Relaxed structures: GaAlNAs

Films of GaAlNAs with (11-20) faces were cut to different thicknesses. Each has the bulk's composition, and bare surfaces. Indices refer to the conventional cell of the ordered crystal (R3m). The in-plane lattice was held at the bulk's, and all atoms relaxed.

GaAlNAs (R3m), relaxed in PBEsol (VASP):
{"group": "R3m", "cell": {"a": 3.57, "c": 17.947}, "sites": [["Al", "3a", 0, 0, 0.9816], ["As", "3a", 0, 0, 0.378], ["Ga", "3a", 0, 0, 0.5134], ["N", "3a", 0, 0, 0.877]]}

The (11-20) surface of GaAlNAs (R3m), 3.6 Å film, relaxed in PBEsol (VASP):
8
Lattice="6.3276 -0.0024 0 -2.012 5.847 0 0 0 14.7842" pbc="T T F"
As 5.114 0.839 5.966
N 0.881 3.785 7.043
Ga 1.255 5.621 7.126
Al -0.704 2.906 7.184
Al -1.71 5.829 7.6
N 1.887 0.862 7.741
Ga 2.261 2.698 7.658
As 4.108 3.762 8.818

The (11-20) surface of GaAlNAs (R3m), 5.4 Å film, relaxed in PBEsol (VASP):
12
Lattice="6.3276 -0.0024 0 -2.012 5.847 0 0 0 16.5684" pbc="T T F"
As 5.359 0.618 6.014
Al -0.679 2.932 6.637
N 0.913 3.784 6.758
Ga 1.187 5.646 6.895
Al 0.155 0.251 8.284
N 2.006 0.794 8.284
Ga 1.838 2.896 8.284
As 4.092 3.706 8.284
Ga 1.187 5.646 9.673
N 0.913 3.784 9.811
Al -0.679 2.932 9.932
As 5.359 0.618 10.555

The (11-20) surface of GaAlNAs (R3m), 7.1 Å film, relaxed in PBEsol (VASP):
16
Lattice="6.3276 -0.0024 0 -2.012 5.847 0 0 0 18.3526" pbc="T T F"
As 5.322 0.639 5.868
Al -0.648 2.875 6.745
N 0.904 3.797 6.986
Ga 1.275 5.67 7.053
Al 0.208 0.181 8
N 2.005 0.768 8.231
Ga 1.876 2.846 8.338
As 4.163 3.68 8.378
As 5.169 0.757 9.975
Ga 0.87 5.769 10.014
N 0.999 3.691 10.122
Al -0.798 3.105 10.352
Ga 2.281 2.747 11.3
N 1.91 0.874 11.367
Al -1.654 5.798 11.607
As 4.316 3.562 12.484
